Relaxed structures: IrCoGa2

In IrCoGa2, one Ir atom in 8 was replaced by Fe or Pd. All runs used one cell of 32 atoms, in which the atoms and the lattice relaxed.

IrCoGa2 (Fm-3m), spin-polarized, relaxed in PBEsol:
{"group": "Fm-3m", "cell": {"a": 5.891}, "sites": [["Co", "4a", 0, 0, 0], ["Ga", "8c", 0.25, 0.25, 0.25], ["Ir", "4b", 0, 0, 0.5]]}

Fe substituting for Ir in IrCoGa2 (Fm-3m), 1 in 8, spin-polarized, relaxed in PBEsol:
{"group": "Fm-3m", "cell": {"a": 11.731}, "sites": [["Co", "8c", 0.25, 0.25, 0.25], ["Co", "24e", 0, 0, 0.2491], ["Fe", "4b", 0, 0, 0.5], ["Ga", "32f", 0.1211, 0.1211, 0.3789], ["Ga", "32f", 0.1256, 0.1256, 0.1256], ["Ir", "4a", 0, 0, 0], ["Ir", "24d", 0, 0.25, 0.25]]}

Pd substituting for Ir in IrCoGa2 (Fm-3m), 1 in 8, spin-polarized, relaxed in PBEsol (doubtful):
{"group": "Fm-3m", "cell": {"a": 11.796}, "sites": [["Co", "8c", 0.25, 0.25, 0.25], ["Co", "24e", 0, 0, 0.2497], ["Ga", "32f", 0.1247, 0.1247, 0.1247], ["Ga", "32f", 0.1252, 0.1252, 0.3748], ["Ir", "4a", 0, 0, 0], ["Ir", "24d", 0, 0.25, 0.25], ["Pd", "4b", 0, 0, 0.5]]}
